Relaxed structures: Ca2Rh4InSb3

In Ca2Rh4InSb3, one Sb atom in 9 (5-fold site) was replaced by Ge or Cd. All runs used one cell of 30 atoms, in which the atoms and the lattice relaxed.

Ca2Rh4InSb3 (C222), relaxed in r2SCAN (our DFT code):
{"group": "C222", "cell": {"a": 6.167, "b": 6.171, "c": 11.041}, "sites": [["Ca", "4k", 0.25, 0.25, 0.7506], ["In", "2c", 0, 0.5, 0.5], ["Rh", "2a", 0, 0, 0], ["Rh", "2b", 0, 0.5, 0], ["Rh", "4k", 0.25, 0.25, 0.3624], ["Sb", "2d", 0, 0, 0.5], ["Sb", "4k", 0.25, 0.25, 0.1321]]}

Ca2Rh4InSb3 (C222), relaxed in PBEsol (our DFT code):
{"group": "C222", "cell": {"a": 6.113, "b": 6.115, "c": 11.028}, "sites": [["Ca", "4k", 0.25, 0.25, 0.7503], ["In", "2c", 0, 0.5, 0.5], ["Rh", "2a", 0, 0, 0], ["Rh", "2b", 0, 0.5, 0], ["Rh", "4k", 0.25, 0.25, 0.3618], ["Sb", "2d", 0, 0, 0.5], ["Sb", "4k", 0.25, 0.25, 0.1324]]}

Ca2Rh4InSb3 (C222), relaxed in TM (VASP):
{"group": "C222", "cell": {"a": 6.095, "b": 6.098, "c": 11.107}, "sites": [["Ca", "4k", 0.25, 0.25, 0.2495], ["In", "2c", 0, 0.5, 0.5], ["Rh", "2a", 0, 0, 0], ["Rh", "2b", 0, 0.5, 0], ["Rh", "4k", 0.25, 0.25, 0.6393], ["Sb", "2d", 0, 0, 0.5], ["Sb", "4k", 0.25, 0.25, 0.8673]]}

Ca2Rh4InSb3 (C222), relaxed in HSE06 (our DFT code):
{"group": "C222", "cell": {"a": 6.138, "b": 6.14, "c": 11.026}, "sites": [["Ca", "4k", 0.25, 0.25, 0.75], ["In", "2c", 0, 0.5, 0.5], ["Rh", "2a", 0, 0, 0], ["Rh", "2b", 0, 0.5, 0], ["Rh", "4k", 0.25, 0.25, 0.3613], ["Sb", "2d", 0, 0, 0.5], ["Sb", "4k", 0.25, 0.25, 0.1315]]}

Ge substituting for Sb (5-fold site) in Ca2Rh4InSb3 (C222), 1 in 9, relaxed in r2SCAN (our DFT code):
30
Lattice="4.346 4.3465 0 -4.3486 8.6957 0 0 0 10.971" pbc="T T T"
Rh -2.175 6.522 0.002
Rh -0.002 8.695 0.003
Sb -2.161 4.337 1.437
Sb 2.173 4.347 1.397
Sb -2.189 8.706 1.437
Ca 0 2.174 2.705
Ca 0.001 6.525 2.731
Ca -0.005 10.865 2.731
Rh 2.173 4.347 3.943
Rh -2.153 4.322 3.98
Rh -2.196 8.721 3.98
In 2.135 2.191 5.515
Sb 0.013 4.324 5.51
Sb 4.333 4.37 5.51
In -2.175 6.522 5.481
In 2.21 6.503 5.515
Sb -0.002 8.695 5.48
Rh 0.014 6.513 6.986
Rh -0.018 10.877 6.986
Rh 0 2.174 7.151
Ca -2.129 4.309 8.26
Ca 2.173 4.347 8.306
Ca -2.221 8.734 8.26
Sb -0.002 6.525 9.525
Sb -0.002 10.864 9.525
Ge 0 2.174 9.573
Rh 0 0.061 10.9
Rh 2.11 2.173 10.904
Rh -0.001 4.286 10.9
Rh 2.235 6.521 10.904

Ge substituting for Sb (5-fold site) in Ca2Rh4InSb3 (C222), 1 in 9, relaxed in PBEsol (our DFT code):
30
Lattice="4.3077 4.3074 0 -4.3103 8.6174 0 0 0 10.9581" pbc="T T T"
Rh -2.156 6.463 0.004
Rh -0.002 8.617 0.005
Sb -2.139 4.295 1.437
Sb 2.153 4.308 1.401
Sb -2.172 8.631 1.437
Ca 0 2.154 2.71
Ca 0 6.467 2.728
Ca -0.004 10.767 2.728
Rh 2.153 4.308 3.936
Rh -2.134 4.28 3.967
Rh -2.177 8.645 3.967
In 2.121 2.171 5.511
Sb 0.011 4.286 5.503
Sb 4.296 4.329 5.503
In 2.186 6.445 5.511
In -2.156 6.463 5.468
Sb -0.002 8.617 5.472
Rh 0.009 6.456 6.986
Rh -0.012 10.777 6.986
Rh 0 2.154 7.141
Ca -2.11 4.269 8.25
Ca -2.201 8.657 8.25
Ca 2.153 4.308 8.294
Sb -0.002 6.467 9.512
Sb -0.001 10.766 9.512
Ge 0 2.154 9.553
Rh -0.002 0.059 10.887
Rh 2.093 2.154 10.891
Rh 0.001 4.249 10.887
Rh 2.214 6.461 10.891

Ge substituting for Sb (5-fold site) in Ca2Rh4InSb3 (C222), 1 in 9, relaxed in TM (VASP):
30
Lattice="4.2954 4.2979 0 -4.2964 8.5967 0 0 0 11.0418" pbc="T T T"
Rh -2.148 6.447 0.009
Rh -0.001 8.596 0.01
Sb 2.148 4.298 1.415
Sb -2.129 4.282 1.452
Sb -2.168 8.613 1.452
Ca 0 2.149 2.726
Ca -0.001 6.455 2.743
Ca 0 10.738 2.743
Rh -2.128 4.274 3.986
Rh 2.148 4.298 3.953
Rh -2.169 8.621 3.986
In 2.116 2.165 5.545
Sb 0.011 4.28 5.546
Sb 4.284 4.316 5.546
In -2.148 6.447 5.514
In 2.179 6.431 5.545
Sb -0.001 8.596 5.518
Rh 0.011 6.442 7.056
Rh -0.013 10.751 7.056
Rh 0 2.149 7.192
Ca -2.109 4.267 8.323
Ca -2.188 8.628 8.323
Ca 2.148 4.298 8.355
Ge 0 2.149 9.612
Sb -0.004 6.455 9.584
Sb 0.003 10.738 9.584
Rh -0.002 0.054 10.971
Rh 2.092 2.15 10.977
Rh 0.002 4.244 10.971
Rh 2.203 6.446 10.977

Ge substituting for Sb (5-fold site) in Ca2Rh4InSb3 (C222), 1 in 9, relaxed in HSE06 (our DFT code):
30
Lattice="4.3254 4.3291 0 -4.3286 8.6615 0 0 0 10.9523" pbc="T T T"
Rh -2.165 6.496 0.002
Rh -0.002 8.66 0.001
Sb -2.156 4.323 1.432
Sb 2.162 4.33 1.375
Sb -2.173 8.669 1.432
Ca -0.001 2.165 2.697
Ca 0.002 6.499 2.738
Ca -0.006 10.822 2.738
Rh 2.162 4.33 3.909
Rh -2.141 4.299 3.967
Rh -2.189 8.693 3.967
In 2.115 2.19 5.505
Sb 0.015 4.303 5.5
Sb 4.309 4.356 5.5
In -2.165 6.496 5.471
In 2.21 6.47 5.505
Sb -0.002 8.66 5.475
Rh 0.022 6.481 6.979
Rh -0.026 10.84 6.979
Rh -0.001 2.165 7.173
Ca -2.123 4.295 8.229
Ca -2.207 8.696 8.229
Ca 2.162 4.33 8.289
Sb -0.011 6.509 9.507
Sb 0.007 10.812 9.507
Ge -0.001 2.165 9.589
Rh 0.005 0.044 10.884
Rh 2.115 2.16 10.886
Rh -0.006 4.286 10.884
Rh 2.209 6.499 10.886

Cd substituting for Sb (5-fold site) in Ca2Rh4InSb3 (C222), 1 in 9, relaxed in r2SCAN (our DFT code):
30
Lattice="4.4132 4.3961 0 -4.436 8.8151 0 0 0 10.8715" pbc="T T T"
Rh -0.036 4.491 0.044
Rh -2.222 6.609 0.02
Rh 2.112 6.63 0.038
Rh -0.015 8.807 0.021
Rh -2.143 10.985 0.038
Rh 0.006 13.123 0.044
Sb 2.203 4.4 1.358
Sb -2.221 8.808 1.44
Sb 2.191 8.807 1.44
Ca -0.004 2.202 2.635
Ca -0.009 6.599 2.667
Ca -0.022 11.016 2.667
Rh 2.203 4.4 3.909
Rh -2.212 8.815 3.981
Rh 2.182 8.8 3.981
In 2.22 2.218 5.417
Sb -0.003 4.41 5.392
In 2.186 6.582 5.417
Sb -0.028 13.205 5.392
In -2.222 6.609 5.458
Sb -0.015 8.807 5.471
Rh -0.004 2.202 6.81
Rh 0 6.572 6.916
Rh -0.03 11.042 6.916
Ca -2.201 4.379 8.187
Ca 2.203 4.4 8.238
Ca -2.243 8.84 8.187
Cd -0.004 2.202 9.469
Sb -0.039 6.632 9.452
Sb 0.009 10.983 9.452

Cd substituting for Sb (5-fold site) in Ca2Rh4InSb3 (C222), 1 in 9, relaxed in PBEsol (our DFT code):
30
Lattice="4.3666 4.3466 0 -4.3802 8.7068 0 0 0 10.9086" pbc="T T T"
Rh -0.031 4.42 0.043
Rh -2.192 6.529 0.022
Rh 2.112 6.551 0.035
Rh -0.009 8.702 0.023
Rh -2.13 10.854 0.035
Rh 0.012 12.985 0.043
Sb 2.181 4.349 1.373
Sb -2.191 8.701 1.449
Sb 2.172 8.703 1.449
Ca -0.002 2.176 2.65
Ca -0.003 6.52 2.675
Ca -0.015 10.885 2.675
Rh 2.181 4.349 3.911
Rh -2.171 8.694 3.981
Rh 2.153 8.71 3.981
In 2.198 2.187 5.428
Sb -0.002 4.359 5.402
In 2.164 6.51 5.428
Sb -0.016 13.046 5.402
In -2.192 6.529 5.497
Sb -0.009 8.702 5.503
Rh -0.002 2.176 6.837
Rh 0.012 6.486 6.958
Rh -0.03 10.919 6.958
Ca -2.171 4.323 8.217
Ca -2.214 8.735 8.217
Ca 2.181 4.349 8.266
Cd -0.002 2.176 9.472
Sb -0.03 6.548 9.487
Sb 0.012 10.857 9.487

Cd substituting for Sb (5-fold site) in Ca2Rh4InSb3 (C222), 1 in 9, relaxed in TM (VASP):
30
Lattice="4.3537 4.3238 0 -4.3721 8.6658 0 0 0 11.0131" pbc="T T T"
Rh -2.189 6.498 0.016
Rh 2.105 6.519 0.038
Rh -0.012 8.66 0.021
Rh -2.129 10.8 0.038
Rh -0.033 4.397 0.05
Rh 0.009 12.923 0.05
Sb 2.174 4.327 1.391
Sb -2.185 8.657 1.468
Sb 2.161 8.663 1.468
Ca -0.003 2.165 2.679
Ca -0.003 6.489 2.705
Ca -0.021 10.83 2.705
Rh 2.174 4.327 3.932
Rh -2.149 8.651 4.005
Rh 2.125 8.669 4.005
Sb -0.011 4.332 5.434
Sb -4.367 8.664 5.434
In 2.191 2.178 5.478
In 2.157 6.476 5.478
In -2.189 6.498 5.557
Sb -0.012 8.66 5.58
Rh -0.003 2.165 6.91
Rh 0.014 6.432 7.04
Rh -0.038 10.887 7.04
Ca -2.171 4.305 8.301
Ca 2.174 4.327 8.326
Ca -2.207 8.691 8.301
Cd -0.003 2.165 9.554
Sb -0.03 6.513 9.575
Sb 0.005 10.807 9.575

Cd substituting for Sb (5-fold site) in Ca2Rh4InSb3 (C222), 1 in 9, relaxed in HSE06 (our DFT code):
30
Lattice="4.4095 4.3899 0 -4.4412 8.8115 0 0 0 10.7984" pbc="T T T"
Rh -0.05 4.509 0.048
Rh -2.226 6.606 0.033
Rh 2.089 6.634 0.039
Rh -0.021 8.801 0.038
Rh -2.131 10.968 0.039
Rh 0.008 13.093 0.048
Sb 2.199 4.395 1.315
Sb -2.224 8.801 1.432
Sb 2.182 8.801 1.432
Ca -0.005 2.2 2.62
Ca -0.016 6.596 2.656
Ca -0.027 11.006 2.656
Rh 2.199 4.395 3.854
Rh -2.221 8.819 3.961
Rh 2.179 8.783 3.961
In 2.223 2.228 5.379
Sb 0 4.41 5.351
Sb 4.399 4.38 5.351
In -2.226 6.606 5.416
In 2.176 6.563 5.379
Sb -0.021 8.801 5.435
Rh -0.005 2.2 6.743
Rh -0.008 6.566 6.875
Rh -0.035 11.036 6.875
Ca -2.206 4.377 8.122
Ca -2.246 8.835 8.122
Ca 2.199 4.395 8.185
Cd -0.005 2.2 9.418
Sb -0.054 6.641 9.398
Sb 0.011 10.961 9.398
